Relaxed structures: Sc8C3O

In Sc8C3O, one Sc atom in 16 (next to 3 C) was replaced by Ti, Zr or Mo. All runs used one cell of 24 atoms, in which the atoms and the lattice relaxed.

Sc8C3O (R-3m), relaxed in r2SCAN+SOC:
{"group": "R-3m", "cell": {"a": 6.584, "c": 16.278}, "sites": [["C", "9d", 0, 0.5, 0.5], ["O", "3b", 0, 0, 0.5], ["Sc", "6c", 0, 0, 0.2439], ["Sc", "18h", 0.0034, 0.5017, 0.7574]]}

Ti substituting for Sc (next to 3 C) in Sc8C3O (R-3m), 1 in 16, relaxed in r2SCAN:
{"group": "R3m", "cell": {"a": 6.547, "c": 32.305}, "sites": [["C", "9b", 0.1668, 0.3336, 0.0837], ["C", "9b", 0.172, 0.3439, 0.5815], ["O", "3a", 0, 0, 0.2498], ["O", "3a", 0, 0, 0.7504], ["Sc", "3a", 0, 0, 0.1221], ["Sc", "3a", 0, 0, 0.3784], ["Sc", "3a", 0, 0, 0.6205], ["Sc", "9b", 0.0009, 0.5004, 0.6216], ["Sc", "9b", 0.0017, 0.5009, 0.1225], ["Sc", "9b", 0.1669, 0.3339, 0.2109], ["Sc", "9b", 0.168, 0.336, 0.7119], ["Ti", "3a", 0, 0, 0.8821]]}

Ti substituting for Sc (next to 3 C) in Sc8C3O (R-3m), 1 in 16, relaxed in PBEsol:
{"group": "R3m", "cell": {"a": 6.484, "c": 32.016}, "sites": [["C", "9b", 0.1668, 0.3337, 0.0838], ["C", "9b", 0.1717, 0.3435, 0.5815], ["O", "3a", 0, 0, 0.2497], ["O", "3a", 0, 0, 0.7504], ["Sc", "3a", 0, 0, 0.1223], ["Sc", "3a", 0, 0, 0.3783], ["Sc", "3a", 0, 0, 0.6206], ["Sc", "9b", 0.0006, 0.5003, 0.6216], ["Sc", "9b", 0.0011, 0.5006, 0.1226], ["Sc", "9b", 0.1667, 0.3335, 0.2108], ["Sc", "9b", 0.1678, 0.3355, 0.7119], ["Ti", "3a", 0, 0, 0.8818]]}

Ti substituting for Sc (next to 3 C) in Sc8C3O (R-3m), 1 in 16, relaxed in r2SCAN+SOC:
{"group": "R3m", "cell": {"a": 6.546, "c": 32.312}, "sites": [["C", "9b", 0.0003, 0.5001, 0.2496], ["C", "9b", 0.0106, 0.5053, 0.7518], ["O", "3a", 0, 0, 0.2496], ["O", "3a", 0, 0, 0.7502], ["Sc", "3a", 0, 0, 0.3795], ["Sc", "3a", 0, 0, 0.6216], ["Sc", "3a", 0, 0, 0.8779], ["Sc", "9b", 0.0005, 0.5002, 0.1224], ["Sc", "9b", 0.0027, 0.5013, 0.6214], ["Sc", "9b", 0.1671, 0.3342, 0.7117], ["Sc", "9b", 0.1675, 0.335, 0.2109], ["Ti", "3a", 0, 0, 0.1178]]}

Zr substituting for Sc (next to 3 C) in Sc8C3O (R-3m), 1 in 16, relaxed in r2SCAN:
{"group": "R3m", "cell": {"a": 6.585, "c": 32.522}, "sites": [["C", "9b", 0.0003, 0.5002, 0.75], ["C", "9b", 0.1684, 0.3368, 0.583], ["O", "3a", 0, 0, 0.2504], ["O", "3a", 0, 0, 0.7496], ["Sc", "3a", 0, 0, 0.1219], ["Sc", "3a", 0, 0, 0.3782], ["Sc", "3a", 0, 0, 0.6216], ["Sc", "9b", 0.0007, 0.5004, 0.6218], ["Sc", "9b", 0.0028, 0.5014, 0.1214], ["Sc", "9b", 0.1676, 0.3352, 0.2119], ["Sc", "9b", 0.1683, 0.3366, 0.7119], ["Zr", "3a", 0, 0, 0.8784]]}

Zr substituting for Sc (next to 3 C) in Sc8C3O (R-3m), 1 in 16, relaxed in PBEsol:
{"group": "R3m", "cell": {"a": 6.52, "c": 32.228}, "sites": [["C", "9b", 0.0003, 0.5001, 0.75], ["C", "9b", 0.1683, 0.3366, 0.583], ["O", "3a", 0, 0, 0.2503], ["O", "3a", 0, 0, 0.7496], ["Sc", "3a", 0, 0, 0.1221], ["Sc", "3a", 0, 0, 0.3781], ["Sc", "3a", 0, 0, 0.6217], ["Sc", "9b", 0.0003, 0.5002, 0.6219], ["Sc", "9b", 0.0022, 0.5011, 0.1215], ["Sc", "9b", 0.1673, 0.3345, 0.2118], ["Sc", "9b", 0.1681, 0.3361, 0.7118], ["Zr", "3a", 0, 0, 0.8781]]}

Zr substituting for Sc (next to 3 C) in Sc8C3O (R-3m), 1 in 16, relaxed in r2SCAN+SOC:
{"group": "R3m", "cell": {"a": 6.584, "c": 32.526}, "sites": [["C", "9b", 0.0004, 0.5002, 0.75], ["C", "9b", 0.1684, 0.3368, 0.583], ["O", "3a", 0, 0, 0.2503], ["O", "3a", 0, 0, 0.7496], ["Sc", "3a", 0, 0, 0.1219], ["Sc", "3a", 0, 0, 0.3783], ["Sc", "3a", 0, 0, 0.6216], ["Sc", "9b", 0.0007, 0.5003, 0.6218], ["Sc", "9b", 0.0028, 0.5014, 0.1214], ["Sc", "9b", 0.1676, 0.3352, 0.2119], ["Sc", "9b", 0.1683, 0.3366, 0.7119], ["Zr", "3a", 0, 0, 0.8784]]}

Mo substituting for Sc (next to 3 C) in Sc8C3O (R-3m), 1 in 16, relaxed in r2SCAN:
{"group": "R3m", "cell": {"a": 6.54, "c": 32.052}, "sites": [["C", "9b", 0, 0.5, 0.2491], ["C", "9b", 0.0139, 0.5069, 0.7524], ["Mo", "3a", 0, 0, 0.1173], ["O", "3a", 0, 0, 0.2495], ["O", "3a", 0, 0, 0.7502], ["Sc", "3a", 0, 0, 0.381], ["Sc", "3a", 0, 0, 0.621], ["Sc", "3a", 0, 0, 0.8778], ["Sc", "9b", 0.0008, 0.5004, 0.123], ["Sc", "9b", 0.001, 0.5005, 0.8764], ["Sc", "9b", 0.002, 0.501, 0.3786], ["Sc", "9b", 0.0025, 0.5013, 0.6215]]}

Mo substituting for Sc (next to 3 C) in Sc8C3O (R-3m), 1 in 16, relaxed in PBEsol:
{"group": "R3m", "cell": {"a": 6.476, "c": 31.76}, "sites": [["C", "9b", 0.0002, 0.5001, 0.2491], ["C", "9b", 0.013, 0.5065, 0.7522], ["Mo", "3a", 0, 0, 0.1175], ["O", "3a", 0, 0, 0.2495], ["O", "3a", 0, 0, 0.7504], ["Sc", "3a", 0, 0, 0.3808], ["Sc", "3a", 0, 0, 0.6212], ["Sc", "3a", 0, 0, 0.8775], ["Sc", "9b", 0.0005, 0.5003, 0.1232], ["Sc", "9b", 0.0014, 0.5007, 0.8764], ["Sc", "9b", 0.0022, 0.5011, 0.6216], ["Sc", "9b", 0.0028, 0.5014, 0.3785]]}

Mo substituting for Sc (next to 3 C) in Sc8C3O (R-3m), 1 in 16, relaxed in r2SCAN+SOC:
{"group": "R3m", "cell": {"a": 6.539, "c": 32.058}, "sites": [["C", "9b", 0.0135, 0.5068, 0.7523], ["C", "9b", 0.1667, 0.3334, 0.5825], ["Mo", "3a", 0, 0, 0.1173], ["O", "3a", 0, 0, 0.2495], ["O", "3a", 0, 0, 0.7502], ["Sc", "3a", 0, 0, 0.3809], ["Sc", "3a", 0, 0, 0.621], ["Sc", "3a", 0, 0, 0.8778], ["Sc", "9b", 0.0009, 0.5005, 0.8765], ["Sc", "9b", 0.001, 0.5005, 0.123], ["Sc", "9b", 0.0021, 0.5011, 0.3786], ["Sc", "9b", 0.0025, 0.5013, 0.6215]]}
